Relaxed structures: YSc2In2N5

One point defect at a time was put into YSc2In2N5: N vacancy (next to 3 In and 3 Sc); N vacancy (next to 6 Sc). The perfect cell has 30 atoms. Its lattice was held, and the atoms relaxed.

YSc2In2N5 (R3m), relaxed in PBE (Quantum ESPRESSO):
{"group": "R3m", "cell": {"a": 3.314, "c": 40.123}, "sites": [["In", "3a", 0, 0, 0.2019], ["In", "3a", 0, 0, 0.8007], ["N", "3a", 0, 0, 0.1005], ["N", "3a", 0, 0, 0.2992], ["N", "3a", 0, 0, 0.5017], ["N", "3a", 0, 0, 0.6965], ["N", "3a", 0, 0, 0.9032], ["Sc", "3a", 0, 0, 0.6001], ["Sc", "3a", 0, 0, 0.9974], ["Y", "3a", 0, 0, 0.3989]]}

A neutral N vacancy (next to 3 In and 3 Sc) in YSc2In2N5 (R3m), 30-atom cell, relaxed in PBE (Quantum ESPRESSO):
29
Lattice="4.9704 -2.8696 0 4.9704 2.8696 0 -1.6568 0.9565 13.3744" pbc="T T T"
N 3.327 -1.906 1.179
N 1.657 0.941 1.179
N 4.958 0.963 1.178
Y 4.976 -0.954 2.617
Y 3.307 1.917 2.617
Y 6.628 1.907 2.617
N 3.317 0.002 4.035
N 6.625 0.001 4.044
N 4.971 2.866 4.035
In 3.314 -1.913 5.359
In 1.657 0.956 5.359
In 4.969 0.957 5.359
N 4.968 -0.981 6.755
N 1.677 -0.942 6.755
N 3.291 1.926 6.76
In 3.337 0.013 8.096
In 6.598 0.017 8.098
In 4.97 2.843 8.096
N 3.314 -1.914 9.492
N 1.657 0.957 9.492
Sc 4.972 -1.091 10.772
Sc 1.774 -0.891 10.772
Sc 3.199 1.979 10.774
N 3.323 0.006 11.952
N 6.62 0.004 11.954
N 4.97 2.859 11.952
Sc 4.971 0.956 13.246
Sc 3.314 -1.913 13.323
Sc 1.657 0.957 13.323

A neutral N vacancy (next to 6 Sc) in YSc2In2N5 (R3m), 30-atom cell, relaxed in PBE (Quantum ESPRESSO):
29
Lattice="4.9704 -2.8696 0 4.9704 2.8696 0 -1.6568 0.9565 13.3744" pbc="T T T"
N 3.324 -1.919 1.177
N 1.657 0.969 1.177
N 4.959 0.95 1.177
Y 1.657 -0.957 2.59
Y 4.97 -0.956 2.649
Y 3.313 1.913 2.649
N 0.003 -0.002 4.052
N 3.31 -0.002 4.051
N 6.627 0.004 4.051
In 3.312 -1.912 5.366
In 1.655 0.952 5.366
In 4.974 0.961 5.366
N 1.657 -0.957 6.772
N 4.97 -0.956 6.769
N 3.314 1.913 6.769
In 0 0 8.117
In 3.314 0 8.067
In 6.627 -0.001 8.067
N 3.328 -1.921 9.502
N 1.643 0.948 9.502
N 4.97 0.973 9.502
Sc 1.76 -1.016 10.665
Sc 4.971 -0.837 10.666
Sc 3.21 1.853 10.666
N 3.313 0 11.978
N 6.627 0 11.978
Sc 3.22 -1.859 13.326
Sc 4.97 0.849 13.326
Sc 1.749 1.01 13.326
